Relaxed structures: SnSe

The outermost plane of Se on both faces of a (001) film of SnSe was replaced by S or Te. The film has 8 atoms in its cell. They relaxed, at the in-plane lattice that an earlier step gave it.

A (001) film of SnSe, about 12 Å thick, relaxed in rev-vdW-DF2 (Quantum ESPRESSO):
8
Lattice="4.2832 0 0 0 4.2832 0 0 0 22.0333" pbc="T T F"
Se 0 0 6.566
Sn 2.142 2.142 6.58
Sn 0 0 9.34
Se 2.142 2.142 9.346
Se 0 0 12.687
Sn 2.142 2.142 12.693
Sn 0 0 15.454
Se 2.142 2.142 15.467

A (001) film of SnSe, about 12 Å thick, with S for the outermost Se, relaxed in rev-vdW-DF2 (Quantum ESPRESSO):
8
Lattice="4.2832 0 0 0 4.2832 0 0 0 22.0319" pbc="T T F"
Sn 2.142 2.142 6.55
S 0 0 6.679
Sn 0 0 9.286
Se 2.142 2.142 9.276
Sn 2.142 2.142 12.746
Se 0 0 12.756
S 2.142 2.142 15.353
Sn 0 0 15.482

A (001) film of SnSe, about 12 Å thick, with Te for the outermost Se, relaxed in rev-vdW-DF2 (Quantum ESPRESSO):
8
Lattice="4.2832 0 0 0 4.2832 0 0 0 22.0319" pbc="T T F"
Te 0 0 6.314
Sn 2.142 2.142 6.665
Sn 0 0 9.405
Se 2.142 2.142 9.459
Se 0 0 12.573
Sn 2.142 2.142 12.626
Sn 0 0 15.367
Te 2.142 2.142 15.718
